Relaxed structures: MgZnW2O8

Biaxial strain was applied to MgZnW2O8 in the (001) plane. Positive strain is tensile. Indices refer to the conventional cell of the ordered crystal (P2). The atoms and the rest of the lattice relaxed, so that the only stress is the imposed one.

MgZnW2O8 (P2), +1% biaxial strain in the (001) plane, relaxed in PBE (VASP):
{"group": "P2", "cell": {"a": 4.785, "b": 5.838, "c": 4.947, "beta": 90.75}, "sites": [["Mg", "1c", 0.5, 0.3287, 0], ["O", "2e", 0.2133, 0.1052, 0.1854], ["O", "2e", 0.2141, 0.8925, 0.6852], ["O", "2e", 0.2553, 0.3708, 0.6532], ["O", "2e", 0.2562, 0.6251, 0.1492], ["W", "1a", 0, 0.8195, 0], ["W", "1b", 0, 0.1807, 0.5], ["Zn", "1d", 0.5, 0.6838, 0.5]]}

MgZnW2O8 (P2), +2% biaxial strain in the (001) plane, relaxed in PBE (VASP):
{"group": "P2", "cell": {"a": 4.833, "b": 5.896, "c": 4.913, "beta": 90.95}, "sites": [["Mg", "1c", 0.5, 0.326, 0], ["O", "2e", 0.212, 0.1039, 0.1856], ["O", "2e", 0.2127, 0.8929, 0.6856], ["O", "2e", 0.2538, 0.3685, 0.6546], ["O", "2e", 0.2554, 0.627, 0.151], ["W", "1a", 0, 0.8187, 0], ["W", "1b", 0, 0.181, 0.5], ["Zn", "1d", 0.5, 0.6897, 0.5]]}

MgZnW2O8 (P2), +3% biaxial strain in the (001) plane, relaxed in PBE (VASP):
{"group": "P2", "cell": {"a": 4.88, "b": 5.954, "c": 4.883, "beta": 91.27}, "sites": [["Mg", "1c", 0.5, 0.322, 0], ["O", "2e", 0.2109, 0.1023, 0.1864], ["O", "2e", 0.2115, 0.8934, 0.6865], ["O", "2e", 0.2519, 0.3656, 0.6571], ["O", "2e", 0.2546, 0.6292, 0.1537], ["W", "1a", 0, 0.818, 0], ["W", "1b", 0, 0.1809, 0.5], ["Zn", "1d", 0.5, 0.6981, 0.5]]}

MgZnW2O8 (P2), +3% biaxial strain in the (001) plane, other dimensions held, relaxed in PBE (VASP):
{"group": "P2", "cell": {"a": 4.88, "b": 5.954, "c": 4.982, "beta": 90.66}, "sites": [["Mg", "1c", 0.5, 0.3252, 0], ["O", "2e", 0.2093, 0.1035, 0.1868], ["O", "2e", 0.2106, 0.8915, 0.6864], ["O", "2e", 0.252, 0.3636, 0.6538], ["O", "2e", 0.254, 0.6308, 0.1494], ["W", "1a", 0, 0.8197, 0], ["W", "1b", 0, 0.1794, 0.5], ["Zn", "1d", 0.5, 0.6969, 0.5]]}
